Trigonal GaSnO3 from first principles

GaSnO3 was built from GaSiO3 (P-31m) by replacing Si by Sn.

Method
Structure relaxed by r2SCAN in our DFT code. Also run on that structure: the hybrid HSE06 (our DFT code). Relaxed separately: PBEsol (our DFT code).

Computing times, on virtual CPUs of a shared AMD EPYC server
Method | k-points | One run
r2SCAN (our DFT code) | 6×6×4 | 22 s on 1 CPU
r2SCAN (VASP) | 6×6×4 | not given
PBEsol (our DFT code) | 6×6×4 | 15 s on 1 CPU
MS2 (GPAW) | 6×6×4 | not given
DD-RSH-CAM (our DFT code) | 4×4×3 | 52 s on 1 CPU
HSE06 (our DFT code) | 4×4×3 | 43 s on 1 CPU
One run is the wall time to compute the 10-atom cell from scratch, at fixed geometry with those k-points, plus any analysis of its bands, orbitals and charges, which differs between methods. One run of DD-RSH-CAM (our DFT code) leaves out the run for its permittivity. Semilocal runs correct the energies, forces and stresses of HSE06 (our DFT code) for a coarse k-mesh, and a single run's time leaves them out.

For the thermal conductivity, force constants were fitted to randomly displaced supercells, with k-meshes of their own, for the phonons' Boltzmann equation with three-phonon, four-phonon and isotope scattering. The crystal is perfect, ordered and at its 0 K volume, and conduction and scattering by electrons are left out. With r2SCAN or PBEsol, half of about 90 measured crystals came within a fifth and nine in ten within a factor of 2, not counting the softest and most anharmonic, for which no value is given. A learned potential lacks long-range dipole forces, and is typically 10 to 25% from DFT. The HSE06 k-mesh is coarse, which can put its gap about 0.05 eV off.

Structure
The crystal is trigonal (P-31m). Its primitive cell in POSCAR format:
GaSnO3
1.0
5.261 0 0
-2.6305 4.5562 0
0 0 6.1298
O Sn Ga
6 2 2
Direct
0.3371 0 0.1805
0.6629 0 0.8195
0 0.3371 0.1805
0 0.6629 0.8195
0.6629 0.6629 0.1805
0.3371 0.3371 0.8195
0.3333 0.6667 0
0.6667 0.3333 0
0 0 0.304
0 0 0.696

Properties
Band gap (eV): r2SCAN gives 1.88, HSE06 gives 2.55, PBEsol gives 1.20
Formation energy (eV/atom): r2SCAN gives −1.744, PBEsol gives −1.628
Volume per atom (Å³): r2SCAN gives 14.69, PBEsol gives 14.74
Mean lattice thermal conductivity at 300 K (W/(m K)): r2SCAN gives 30.5, PBEsol gives 26.1

In r2SCAN the gap is indirect; the valence edge is mainly O p and Ga p; the conduction edge is mainly Sn s, Ga s and O s. The hybrid DD-RSH-CAM in our DFT code disagrees on the band gap, giving 3.64 eV.

Stability
At 0 K, r2SCAN finds no imaginary vibration at the zone centre.